Relaxed structures: TaW7

One point defect at a time was put into TaW7: W vacancy (site 3 of 3); B interstitial. The perfect cell has 32 atoms. Its lattice was held, and the atoms relaxed.

TaW7 (R-3m), relaxed in r2SCAN:
{"group": "R-3m", "cell": {"a": 9.002, "c": 11.031}, "sites": [["Ta", "6c", 0, 0, 0.1264], ["W", "6c", 0, 0, 0.3764], ["W", "18h", 0.0013, 0.5007, 0.3746], ["W", "18h", 0.0015, 0.5007, 0.1245]]}

TaW7 (R-3m), relaxed in PBEsol:
{"group": "R-3m", "cell": {"a": 8.957, "c": 10.977}, "sites": [["Ta", "6c", 0, 0, 0.1263], ["W", "6c", 0, 0, 0.3762], ["W", "18h", 0.0012, 0.5006, 0.3747], ["W", "18h", 0.0013, 0.5007, 0.1246]]}

A neutral W vacancy (site 3 of 3) in TaW7 (R-3m), 32-atom cell, relaxed in r2SCAN:
31
Lattice="-4.5008 -7.7957 0 4.5008 -7.7957 0 0 5.1971 7.3542" pbc="T T T"
W -0.002 -10.393 0.475
W -2.245 -6.494 0.459
W 0.001 -2.605 0.459
W 0.029 -7.803 1.36
W -2.256 -3.894 1.379
W 2.271 -3.92 1.36
Ta -0.067 0.039 1.375
W -0.011 -12.975 2.299
W -2.24 -9.101 2.303
W 2.229 -9.094 2.299
Ta 0.021 -5.209 2.268
W -0.006 -10.391 3.205
W -2.26 -6.507 3.215
W 2.267 -6.506 3.209
W 0.004 -2.585 3.215
W -0.001 -7.807 4.133
W -2.255 -3.895 4.135
W 2.26 -3.891 4.133
W 0.002 -0.001 4.147
Ta 0.004 -5.199 5.071
W -2.24 -1.299 5.052
W 2.236 -1.291 5.08
W 0.005 2.589 5.052
Ta -0.01 -10.388 5.956
W -2.259 -6.526 5.997
W 2.269 -6.507 5.984
W 0.021 -2.576 5.997
W -0.014 -7.787 6.907
W -2.245 -3.901 6.905
W 2.235 -3.89 6.907
W 0.013 -0.008 6.878

A neutral W vacancy (site 3 of 3) in TaW7 (R-3m), 32-atom cell, relaxed in PBEsol:
31
Lattice="-4.4786 -7.7572 0 4.4786 -7.7572 0 0 5.1715 7.3177" pbc="T T T"
W -0.002 -10.342 0.471
W -2.234 -6.463 0.456
W 0.001 -2.591 0.456
W 0.028 -7.763 1.354
W -2.244 -3.876 1.374
W 2.259 -3.9 1.354
Ta -0.063 0.036 1.368
W -0.01 -12.912 2.288
W -2.23 -9.056 2.291
W 2.22 -9.049 2.288
Ta 0.022 -5.184 2.257
W -0.003 -10.341 3.191
W -2.248 -6.471 3.2
W 2.254 -6.473 3.192
W 0.002 -2.575 3.2
W -0.001 -7.768 4.112
W -2.243 -3.876 4.114
W 2.248 -3.872 4.112
W 0.002 -0.001 4.125
Ta 0.003 -5.173 5.043
W -2.23 -1.294 5.027
W 0.006 2.578 5.027
W 2.226 -1.285 5.055
Ta -0.011 -10.336 5.93
W -2.247 -6.491 5.965
W 2.256 -6.474 5.954
W 0.02 -2.566 5.965
W 0.013 -0.008 6.845
W -0.015 -7.749 6.872
W -2.236 -3.881 6.867
W 2.224 -3.87 6.872

A neutral B interstitial in TaW7 (R-3m), 32-atom cell, relaxed in r2SCAN:
33
Lattice="-4.5008 -7.7957 0 4.5008 -7.7957 0 0 5.1971 7.3542" pbc="T T T"
W -0.025 -10.357 0.45
W -2.273 -6.493 0.465
W 2.223 -6.493 0.465
W -0.025 -2.612 0.458
W -0.025 -7.808 1.39
W -2.245 -3.864 1.352
W 2.195 -3.864 1.352
Ta -0.025 0.002 1.421
W -0.025 -12.702 2.096
W -2.273 -9.11 2.319
W 2.223 -9.11 2.319
Ta -0.025 -5.212 2.295
W -0.025 -10.338 3.216
W -2.308 -6.514 3.229
W 2.258 -6.514 3.229
W -0.025 -2.662 3.219
B -0.025 1.307 3.248
W -0.025 -7.807 4.134
W -2.294 -3.903 4.129
W 2.244 -3.903 4.129
W -0.025 -0.306 4.358
W -0.025 2.565 5.045
Ta -0.025 -5.215 5.065
W -2.306 -1.344 5.085
W 2.255 -1.344 5.085
Ta -0.025 -10.409 5.97
W -2.295 -6.523 5.982
W 2.245 -6.523 5.982
W -0.025 -2.642 6.021
W -0.025 -7.782 6.84
W -2.279 -3.912 6.904
W 2.229 -3.912 6.904
W -0.025 -0.025 6.95

A neutral B interstitial in TaW7 (R-3m), 32-atom cell, relaxed in PBEsol:
33
Lattice="-4.4786 -7.7572 0 4.4786 -7.7572 0 0 5.1715 7.3177" pbc="T T T"
W -0.025 -10.303 0.445
W -2.263 -6.461 0.463
W 2.213 -6.461 0.463
W -0.025 -2.597 0.456
W -2.23 -3.845 1.345
W 2.18 -3.845 1.345
W -0.025 -7.767 1.386
Ta -0.025 0.003 1.414
W -0.025 -12.632 2.08
W -2.263 -9.066 2.308
W 2.213 -9.066 2.308
Ta -0.025 -5.188 2.287
W -0.025 -10.285 3.203
W -2.299 -6.481 3.213
W 2.249 -6.481 3.213
W -0.025 -2.653 3.202
B -0.025 1.302 3.232
W -0.025 -7.767 4.113
W -2.281 -3.884 4.108
W 2.231 -3.884 4.108
W -0.025 -0.31 4.339
Ta -0.025 -5.19 5.037
W -0.025 2.553 5.019
W -2.297 -1.339 5.061
W 2.247 -1.339 5.061
Ta -0.025 -10.358 5.942
W -2.282 -6.491 5.952
W 2.232 -6.491 5.952
W -0.025 -2.632 5.991
W -0.025 -7.746 6.803
W -2.271 -3.893 6.87
W 2.221 -3.893 6.87
W -0.025 -0.025 6.92
